Relaxed structures: Ca2Sn3O8

In Ca2Sn3O8, every Ca atom was replaced by Cd or Pb. Each began in the structure of Ca2Sn3O8, and the atoms and the lattice relaxed within its symmetry.

Ca2Sn3O8 (C2/m), relaxed in r2SCAN (VASP):
{"group": "C2/m", "cell": {"a": 11.392, "b": 6.364, "c": 5.347, "beta": 110.63}, "sites": [["Ca", "4i", 0.22, 0.5, 0.155], ["O", "4i", 0.1012, 0, 0.4137], ["O", "4i", 0.1082, 0.5, 0.4419], ["O", "8j", 0.1088, 0.2204, 0.8972], ["Sn", "2a", 0, 0, 0], ["Sn", "4h", 0, 0.262, 0.5]]}

Ca2Sn3O8 (C2/m), relaxed in PBEsol (VASP):
{"group": "C2/m", "cell": {"a": 11.34, "b": 6.358, "c": 5.346, "beta": 110.55}, "sites": [["Ca", "4i", 0.2196, 0.5, 0.1537], ["O", "4i", 0.1026, 0, 0.4144], ["O", "4i", 0.1089, 0.5, 0.4401], ["O", "8j", 0.1103, 0.2207, 0.898], ["Sn", "2a", 0, 0, 0], ["Sn", "4h", 0, 0.2619, 0.5]]}

Ca2Sn3O8 (C2/m), relaxed in revTPSS (VASP):
{"group": "C2/m", "cell": {"a": 11.441, "b": 6.374, "c": 5.362, "beta": 110.47}, "sites": [["Ca", "4i", 0.2208, 0.5, 0.1548], ["O", "4i", 0.1019, 0, 0.4141], ["O", "4i", 0.1089, 0.5, 0.4419], ["O", "8j", 0.1098, 0.2205, 0.8977], ["Sn", "2a", 0, 0, 0], ["Sn", "4h", 0, 0.2618, 0.5]]}

Ca2Sn3O8 (C2/m), relaxed in r2SCAN-L (VASP):
{"group": "C2/m", "cell": {"a": 11.385, "b": 6.375, "c": 5.353, "beta": 110.73}, "sites": [["Ca", "4i", 0.22, 0.5, 0.1547], ["O", "4i", 0.1021, 0, 0.4148], ["O", "4i", 0.1087, 0.5, 0.4411], ["O", "8j", 0.1098, 0.2206, 0.8984], ["Sn", "2a", 0, 0, 0], ["Sn", "4h", 0, 0.2622, 0.5]]}

Cd2Sn3O8 (C2/m), relaxed in r2SCAN (VASP):
{"group": "C2/m", "cell": {"a": 10.943, "b": 6.328, "c": 5.387, "beta": 107.57}, "sites": [["Cd", "4i", 0.2146, 0.5, 0.135], ["O", "4i", 0.1007, 0, 0.3971], ["O", "4i", 0.1064, 0.5, 0.4213], ["O", "8j", 0.112, 0.2218, 0.8853], ["Sn", "2a", 0, 0, 0], ["Sn", "4h", 0, 0.259, 0.5]]}

Cd2Sn3O8 (C2/m), relaxed in r2SCAN-L (VASP):
{"group": "C2/m", "cell": {"a": 10.961, "b": 6.347, "c": 5.408, "beta": 107.46}, "sites": [["Cd", "4i", 0.2141, 0.5, 0.134], ["O", "4i", 0.101, 0, 0.3965], ["O", "4i", 0.1068, 0.5, 0.4218], ["O", "8j", 0.1123, 0.2218, 0.8849], ["Sn", "2a", 0, 0, 0], ["Sn", "4h", 0, 0.2589, 0.5]]}

Pb2Sn3O8 (C2/m), relaxed in PBEsol (VASP):
{"group": "C2/m", "cell": {"a": 12.289, "b": 6.382, "c": 5.462, "beta": 110.03}, "sites": [["O", "4i", 0.0919, 0, 0.4037], ["O", "4i", 0.1021, 0.5, 0.4516], ["O", "8j", 0.0966, 0.2267, 0.893], ["Pb", "4i", 0.2038, 0.5, 0.1547], ["Sn", "2a", 0, 0, 0], ["Sn", "4h", 0, 0.2574, 0.5]]}

Pb2Sn3O8 (C2/m), relaxed in revTPSS (VASP):
{"group": "C2/m", "cell": {"a": 12.265, "b": 6.393, "c": 5.47, "beta": 109.98}, "sites": [["O", "4i", 0.0927, 0, 0.4044], ["O", "4i", 0.1031, 0.5, 0.4524], ["O", "8j", 0.0977, 0.2257, 0.893], ["Pb", "4i", 0.2069, 0.5, 0.1558], ["Sn", "2a", 0, 0, 0], ["Sn", "4h", 0, 0.2576, 0.5]]}

Pb2Sn3O8 (C2/m), relaxed in r2SCAN-L (VASP):
{"group": "C2/m", "cell": {"a": 12.461, "b": 6.387, "c": 5.471, "beta": 110.09}, "sites": [["O", "4i", 0.0903, 0, 0.4032], ["O", "4i", 0.101, 0.5, 0.4524], ["O", "8j", 0.0946, 0.2279, 0.8931], ["Pb", "4i", 0.2013, 0.5, 0.155], ["Sn", "2a", 0, 0, 0], ["Sn", "4h", 0, 0.2572, 0.5]]}

Pb2Sn3O8 (C2/m), held on the lattice of Ca2Sn3O8, relaxed in r2SCAN (VASP):
{"group": "C2/m", "cell": {"a": 11.391, "b": 6.364, "c": 5.347, "beta": 110.61}, "sites": [["O", "4i", 0.0988, 0, 0.4079], ["O", "4i", 0.1133, 0.5, 0.4764], ["O", "8j", 0.0999, 0.2241, 0.8942], ["Pb", "4i", 0.2119, 0.5, 0.1593], ["Sn", "2a", 0, 0, 0], ["Sn", "4h", 0, 0.2595, 0.5]]}

Pb2Sn3O8 (C2/m), held on the lattice of Ca2Sn3O8, relaxed in PBEsol (VASP):
{"group": "C2/m", "cell": {"a": 11.34, "b": 6.358, "c": 5.346, "beta": 110.56}, "sites": [["O", "4i", 0.1001, 0, 0.4085], ["O", "4i", 0.1149, 0.5, 0.478], ["O", "8j", 0.1015, 0.2239, 0.8949], ["Pb", "4i", 0.2127, 0.5, 0.1595], ["Sn", "2a", 0, 0, 0], ["Sn", "4h", 0, 0.2597, 0.5]]}

Pb2Sn3O8 (C2/m), held on the lattice of Ca2Sn3O8, relaxed in r2SCAN-L (VASP):
{"group": "C2/m", "cell": {"a": 11.385, "b": 6.375, "c": 5.353, "beta": 110.73}, "sites": [["O", "4i", 0.0995, 0, 0.4085], ["O", "4i", 0.1146, 0.5, 0.48], ["O", "8j", 0.1006, 0.2237, 0.8948], ["Pb", "4i", 0.2118, 0.5, 0.1598], ["Sn", "2a", 0, 0, 0], ["Sn", "4h", 0, 0.2597, 0.5]]}
